Monoclinic Cu3AgBi2O6 from first principles

Cu3AgBi2O6 was derived from Ag2BiO3 (Pc) by replacing 75% of the Ag by Cu in an ordered pattern.

Method
PBEsol: plane-wave DFT, gave the structure
SevenNet-0: machine-learned potential, relaxed for itself
r2SCAN: meta-GGA DFT, relaxed for itself
HSE06: hybrid DFT, relaxed for itself

Computing times, on virtual CPUs of a shared AMD EPYC server
Method | k-points | One run
PBEsol | 6×5×3 | 3.1 min on 1 CPU
r2SCAN | 6×5×3 | 91 s on 2 CPUs
HSE06 | 6×5×3 | 98 s on 12 CPUs
SevenNet-0 | n/a | under 1 s on 1 CPU
One run is the wall time to compute the 24-atom cell from scratch, at fixed geometry with those k-points, plus any analysis of its bands, orbitals and charges, which differs between methods.

An atom moved by 1.2 Å as the cell relaxed, so its bonds may not be those that it was built with. The density of states is a broadened average over interpolated bands, and can be 20% or more from the value at the Fermi level itself.

Structure
data_Cu3AgBi2O6
_symmetry_space_group_name_H-M 'P21/c'
_symmetry_Int_Tables_number 14
_cell_length_a 5.838
_cell_length_b 6.101
_cell_length_c 10.813
_cell_angle_alpha 90
_cell_angle_beta 122.23
_cell_angle_gamma 90
loop_
_atom_site_label
_atom_site_fract_x
_atom_site_fract_y
_atom_site_fract_z
O1 0.1603 0.8125 0.068
O2 0.5051 0.2193 0.0816
O3 0.2575 0.1331 0.3158
Cu1 0.4787 0.2206 0.2473
Ag1 0 0 0.5
Cu2 0.5 0 0.5
Bi1 0.1397 0.4733 0.3873

Properties
Property | PBEsol | SevenNet-0 | r2SCAN | HSE06
Formation energy (eV/atom) | −0.734 | −0.762 | −0.786 | −0.614
Volume per atom (Å³) | 13.57 | 14.22 | 13.79 | 13.96
Bulk modulus (GPa) | 115 | 104 | 104 | n/a
Density of states within 0.4 eV of E_F (states/eV per atom) | 0.43 | n/a | 0.38 | n/a
Shear modulus (GPa) | 22 | 20 | 20 | n/a
Debye temperature from elasticity (K) | 231 | 221 | 221 | n/a

It has no band gap in PBEsol, and the states at the Fermi level are mainly Cu d and O p.

Stability
At 0 K, r2SCAN finds no imaginary vibration at the zone centre.